BaSr2Pd2 (Cmc21)

The starting structure is a calculated one from the Alexandria database (agm005916660).

Method
Structure relaxed by r2SCAN in our DFT code. Relaxed separately: PBEsol (our DFT code), the machine-learned potential PET-MAD-S 1.6 and r2SCAN+D3(BJ)-ATM (our DFT code).

Computing times, on virtual CPUs of a shared AMD EPYC server
Method | k-points | One run
r2SCAN (our DFT code) | 7×5×7 | 3.2 min on 2 CPUs
r2SCAN (VASP) | 7×5×7 | not given
PBEsol (our DFT code) | 7×5×7 | 60 s on 2 CPUs
mBEEF (VASP) | 7×5×7 | not given
r2SCAN+D3(BJ)-ATM (our DFT code) | 7×5×7 | 2.2 min on 1 CPU
HSE06 (our DFT code) | 7×5×7 | 2.3 min on 16 CPUs
PET-MAD-S 1.6 | n/a | under 1 s on 1 CPU
One run is the wall time to compute the 10-atom cell from scratch, at fixed geometry with those k-points, plus any analysis of its bands, orbitals and charges, which differs between methods.

The density of states is a broadened average over interpolated bands, and can be 20% or more from the value at the Fermi level itself.

Properties
Property | r2SCAN | PBEsol | PET-MAD-S 1.6 | r2SCAN+D3(BJ)-ATM
Formation energy (eV/atom) | −0.501 | −0.453 | −0.518 | −0.488
Volume per atom (Å³) | 34.48 | 32.73 | 34.27 | 33.75
Bulk modulus (GPa) | n/a | 26 | 25 | n/a
Density of states at E_F (states/eV per atom) | 0.46 | 0.47 | n/a | 0.44
Shear modulus (GPa) | n/a | 11 | 11 | n/a
Debye temperature from elasticity (K) | n/a | 152 | 148 | n/a
Highest phonon at Γ (cm⁻¹) | n/a | 128 | 134 | n/a

It has no band gap in r2SCAN. It has none in HSE06 either.

Stability
At 0 K, PBEsol finds no imaginary vibration at the zone centre.

Structure
The crystal is orthorhombic (Cmc21). Its primitive cell in extended XYZ format, in Å:
10
Lattice="4.5427 0 0 0 0 6.4079 2.2713 -11.8442 0" pbc="T T T"
Sr 2.271 -5.423 4.609
Sr 4.543 -6.421 1.405
Sr 2.271 -1.55 3.168
Sr 4.543 -10.294 6.372
Pd 2.271 -8.2 6.377
Pd 4.543 -3.644 3.173
Pd 2.271 -4.176 1.479
Pd 4.543 -7.668 4.683
Ba 2.271 -9.305 3.218
Ba 4.543 -2.539 0.014